Relaxed structures: AlSiP3

Films of AlSiP3 with (001) faces were cut to different thicknesses. Each has the bulk's composition, and bare surfaces. The in-plane lattice was held at the bulk's, and all atoms relaxed.

The (001) surface of AlSiP3 (Pnma), 6.1 Å film, relaxed in r2SCAN (VASP):
20
Lattice="5.8808 0 0 0 9.8824 0 0 0 17.3598" pbc="T T F"
P 5.16 0.677 6.262
P 5.16 4.264 6.262
P 3.605 7.412 7.288
Al 3.14 0.103 7.5
Si 5.741 2.471 7.476
Al 3.14 4.839 7.5
P 0.69 5.364 7.51
P 0.69 9.46 7.51
P 2.187 2.471 7.682
Si 5.772 7.412 7.956
Si 2.831 7.412 9.404
P 5.128 2.471 9.678
Al 0.199 0.103 9.86
Si 2.801 2.471 9.884
Al 0.199 4.839 9.86
P 3.631 5.364 9.85
P 3.631 9.46 9.85
P 0.664 7.412 10.072
P 2.219 0.677 11.098
P 2.219 4.264 11.098

The (001) surface of AlSiP3 (Pnma), 9.1 Å film, relaxed in r2SCAN (VASP):
30
Lattice="5.8808 0 0 0 9.8824 0 0 0 20.395" pbc="T T F"
P 5.2 0.639 6.366
P 5.2 4.302 6.366
P 3.635 7.412 6.375
Si 5.595 7.412 7.165
Al 3.102 5.152 7.305
Al 3.102 9.671 7.305
P 2.214 2.471 7.524
Si 5.788 2.471 7.51
P 0.642 5.471 7.672
P 0.642 9.353 7.672
Si 2.94 2.471 9.647
P 3.604 5.576 9.633
P 3.604 9.247 9.633
P 5.197 2.471 9.672
Al 0 0 10.198
Al 0 4.941 10.198
P 0.683 7.412 10.723
Si 2.941 7.412 10.748
P 2.277 0.635 10.762
P 2.277 4.306 10.762
P 5.239 0.529 12.723
P 5.239 4.412 12.723
Si 0.093 7.412 12.885
P 3.667 7.412 12.871
Al 2.779 0.211 13.09
Al 2.779 4.73 13.09
Si 0.286 2.471 13.23
P 2.246 2.471 14.02
P 0.681 5.58 14.029
P 0.681 9.243 14.029

The (001) surface of AlSiP3 (Pnma), 12.1 Å film, relaxed in r2SCAN (VASP):
40
Lattice="5.8808 0 0 0 9.8824 0 0 0 23.4302" pbc="T T F"
P 5.211 0.634 6.333
P 5.211 4.308 6.333
P 3.635 7.412 6.417
Si 5.602 7.412 7.177
Al 3.107 5.112 7.301
Al 3.107 9.711 7.301
Si 5.791 2.471 7.47
P 2.218 2.471 7.556
P 0.654 5.46 7.655
P 0.654 9.363 7.655
P 5.195 2.471 9.627
P 3.611 5.534 9.62
P 3.611 9.29 9.62
Si 2.925 2.471 9.698
Al 0.035 0.064 10.148
Al 0.035 4.878 10.148
Si 2.929 7.412 10.63
P 0.666 7.412 10.675
P 2.305 0.626 10.84
P 2.305 4.315 10.84
P 5.246 0.626 12.59
P 5.246 4.315 12.59
P 3.607 7.412 12.755
Si 5.869 7.412 12.8
Al 2.975 0.064 13.282
Al 2.975 4.878 13.282
Si 5.865 2.471 13.732
P 2.255 2.471 13.803
P 0.671 5.534 13.81
P 0.671 9.29 13.81
P 3.595 5.46 15.775
P 3.595 9.363 15.775
P 5.159 2.471 15.874
Si 2.851 2.471 15.961
Al 0.167 5.112 16.129
Al 0.167 9.711 16.129
Si 2.661 7.412 16.253
P 0.695 7.412 17.013
P 2.27 0.634 17.098
P 2.27 4.308 17.098
